Trigonal Sc5N3P2 from first principles

The starting structure is that of ScN (Fm-3m), with 2/5 of the N replaced by P in one ordered arrangement.

Method
The geometry is from LDA (Quantum ESPRESSO, 40 Ry cutoff) under symmetry constraints. Single-point runs followed with LAK (VASP). Values from the machine-learned potential PET-OMat-S follow a separate relaxation.

Computing times, on virtual CPUs of a shared server
Method | k-points | One run
LDA (Quantum ESPRESSO) | 11×11×11 | 5 min on 8 CPUs
LAK (VASP) | 11×11×11 | not given
PET-OMat-S | n/a | under 1 s on 1 CPU
One run is the wall time to compute the 10-atom cell from scratch, at fixed geometry with those k-points, plus any analysis of its bands, orbitals and charges, which differs between methods.

The density of states is a broadened average over interpolated bands, and can be 20% or more from the value at the Fermi level itself. The formation energy's elemental references include orthorhombic P.

Structure
data_Sc5N3P2
_symmetry_space_group_name_H-M 'R-3m'
_symmetry_Int_Tables_number 166
_cell_length_a 3.263
_cell_length_b 3.263
_cell_length_c 42.898
_cell_angle_alpha 90
_cell_angle_beta 90
_cell_angle_gamma 120
loop_
_atom_site_label
_atom_site_fract_x
_atom_site_fract_y
_atom_site_fract_z
N1 0 0 0.3037
N2 0 0 0.5
P1 0 0 0.098
Sc1 0 0 0.3906
Sc2 0 0 0
Sc3 0 0 0.1951

Properties
Method | Formation energy (eV/atom) | Volume per atom (Å³) | Bulk modulus (GPa) | Density of states at E_F (states/eV per atom)
LDA | −1.892 | 13.19 | n/a | 0.26
PET-OMat-S | −1.631 | 14.03 | 147 | n/a
LAK | n/a | n/a | n/a | 0.19

It has no band gap in LDA, and the states at the Fermi level are mainly Sc d and P p.

Stability
At 0 K, PET-OMat-S finds no imaginary vibration in a supercell of 40 atoms.